Crystal record: Ga3SbN2As2 (Pm)

This crystal was modelled from Ga3AlN2P2 (Pm; itself made from GaP by substitution) by replacing P by As, then replacing Al by Sb.

Method
r2SCAN: meta-GGA DFT (VASP), gave the structure
PBEsol: plane-wave DFT (VASP), relaxed for itself
MACE-MPA-0: machine-learned potential, relaxed for itself

Computing times, on virtual CPUs of a shared Intel Xeon server
Method | k-points | One run
r2SCAN (VASP) | 8×11×5 | 6.4 min on 2 CPUs
PBEsol (VASP) | 8×11×5 | 4.6 min on 1 CPU
r2SCAN-L (VASP) | 8×11×5 | 8.2 min on 2 CPUs
rSCAN (VASP) | 8×11×5 | 9.7 min on 2 CPUs
HSE06 (VASP) | 8×12×6 | 2.9 h on 16 CPUs
MACE-MPA-0 | n/a | under 1 s on 1 CPU
One run is the wall time to compute the 8-atom cell from scratch, at fixed geometry with those k-points, plus any analysis of its bands, orbitals and charges, which differs between methods. HSE06 (VASP) takes its exact exchange from every second k-point along each axis.

The cell's proportions changed by 35% as it relaxed. The density of states is a broadened average over interpolated bands, and can be 20% or more from the value at the Fermi level itself.

Structure
The crystal is monoclinic (Pm). Its primitive cell in extended XYZ format, in Å:
8
Lattice="0 4.5926 0.1249 3.6026 0 0 0 -0.1744 -9.33" pbc="T T T"
N 1.801 0.984 -8.94
N 0 3.252 -7.409
Sb 0 3.891 -5.304
As 1.801 1.16 -5.183
As 0 3.69 -1.828
Ga 0 -0.055 -9.003
Ga 1.801 2.192 -7.397
Ga 1.801 2.385 -1.088

Properties
Method | Formation energy (eV/atom) | Volume per atom (Å³) | Density of states at E_F (states/eV per atom)
r2SCAN | −0.126 | 19.29 | 0.03
PBEsol | −0.082 | 18.14 | 0.09
MACE-MPA-0 | −0.067 | 19.77 | n/a

It has no band gap in r2SCAN. It has none in HSE06 either.

Stability
At 0 K, MACE-MPA-0 finds almost no stiffness against one strain.